Computed properties of HfTi2TaS2Te5Se (Pm)

HfTi2TaS2Te5Se was built from Hf3TaS2Se6 (P2/m; itself made from HfSe2 by substitution) by replacing 83.3% of the Se by Te in an ordered pattern, then replacing 66.7% of the Hf by Ti in an ordered pattern.

How was it computed?
The geometry is from r2SCAN+D3(BJ) (our DFT code, 500 eV cutoff) under symmetry constraints. Single-point runs followed with the hybrid HSE06+D3(BJ) (our DFT code). Values from rVV10 (our DFT code) follow a separate relaxation.

Computing times, on virtual CPUs of a shared AMD EPYC server
Method | k-points | One run
r2SCAN+D3(BJ) (our DFT code) | 3×8×4 | 2.6 min on 1 CPU
r2SCAN+D3(BJ) (VASP) | 3×8×4 | not given
rVV10 (our DFT code) | 3×8×4 | 1.7 min on 1 CPU
TPSS (VASP) | 3×8×4 | not given
mBEEF (VASP) | 3×8×4 | not given
HSE06+D3(BJ) (our DFT code) | 3×8×4 | 96 s on 8 CPUs
HSE12s (our DFT code) | 3×8×4 | 97 s on 8 CPUs
One run is the wall time to compute the 12-atom cell from scratch, at fixed geometry with those k-points, plus any analysis of its bands, orbitals and charges, which differs between methods.

The formation energy's elemental references include the S8 molecule. HSE06+D3(BJ) tends to make a metal's bands too wide and its moments too large, so a GGA is often nearer to measurement. The density of states is a broadened average over interpolated bands, and can be 20% or more from the value at the Fermi level itself.

Where are the atoms?
The crystal is monoclinic (Pm). Its primitive cell in extended XYZ format, in Å:
12
Lattice="9.4413 -0.1419 0 0 0 3.6422 0.1898 -9.011 0" pbc="T T T"
S 0.26 -6.283 0
S 9.426 -2.892 0
Te 2.966 -4.288 1.821
Te 4.514 -7.101 0
Te 1.899 -0.274 1.821
Te 7.671 -8.909 1.821
Te 6.735 -4.836 1.821
Se 4.975 -1.944 0
Ti 7.32 -6.846 0
Ti 2.382 -2.299 0
Hf 0.134 -4.507 1.821
Ta 4.689 -0.163 1.821

What does the calculation predict?
Property | r2SCAN+D3(BJ) | HSE06+D3(BJ) | rVV10
Formation energy (eV/atom) | −1.011 | n/a | −0.835
Volume per atom (Å³) | 25.81 | n/a | 26.54
Density of states within 0.4 eV of E_F (states/eV per atom) | 0.44 | 0.36 | 0.51

It has no band gap in r2SCAN+D3(BJ), and the states at the Fermi level are mainly Ti d and Ta d. It has none in HSE06+D3(BJ) or HSE12s either.

What is known of its stability?
Its r2SCAN+D3(BJ) energy of mixing from Hf3TaS2Te5Se and Ti3TaS2Te5Se in the Pm structure is −12 meV/atom.